Monoclinic SnGeSi8 from first principles

SnGeSi8 was modelled from GeSi4 (C2/m; itself made from Si by substitution) by replacing 50% of the Ge by Sn in an ordered pattern.

Structure relaxed by r2SCAN in our DFT code. Also run on that structure: the hybrid HSE06 (VASP). Relaxed separately: PBEsol (our DFT code).

Computing times, on virtual CPUs of a shared AMD EPYC server
Method | k-points | One run
r2SCAN (our DFT code) | 7×7×7 | 2.6 min on 1 CPU
r2SCAN (VASP) | 7×7×7 | not given
PBEsol (our DFT code) | 7×7×7 | 2 min on 1 CPU
SCAN (VASP) | 7×7×7 | not given
DD-r2SCANH (VASP) | 4×4×4 | not given
HSE06 (VASP) | 4×4×4 | not given
One run is the wall time to compute the 10-atom cell from scratch, at fixed geometry with those k-points, plus any analysis of its bands, orbitals and charges, which differs between methods. One run of DD-r2SCANH (VASP) leaves out the run for its permittivity.

The crystal is monoclinic (Cm). Its primitive cell in POSCAR format:
SnGeSi8
1.0
0 -3.9372 0
-6.5301 1.9686 -0.0036
-1.7856 1.9686 -8.4117
Si Sn Ge
8 1 1
Direct
0.8968 0.3386 0.455
0.2999 0.2854 0.3144
0.6855 0.6973 0.6736
0.0962 0.6672 0.5253
0.513 0.1291 0.8969
0.3022 0.5336 0.0707
0.7031 0.4772 0.9291
0.5017 0.8719 0.1315
0.8984 0.0732 0.7236
0.1031 0.9264 0.2799

Band gap (eV): r2SCAN gives 0.51, HSE06 gives 0.90, PBEsol gives 0.23
Formation energy (eV/atom): r2SCAN gives 0.053, PBEsol gives 0.048
Volume per atom (Å³): r2SCAN gives 21.62, PBEsol gives 21.48
Bulk modulus (GPa): PBEsol gives 84

In r2SCAN the gap is indirect; the valence edge is mainly Si p and Sn p; the conduction edge is mainly Si p and Si s.

At 0 K, r2SCAN finds no imaginary vibration at the zone centre. In r2SCAN it is unstable against its elements.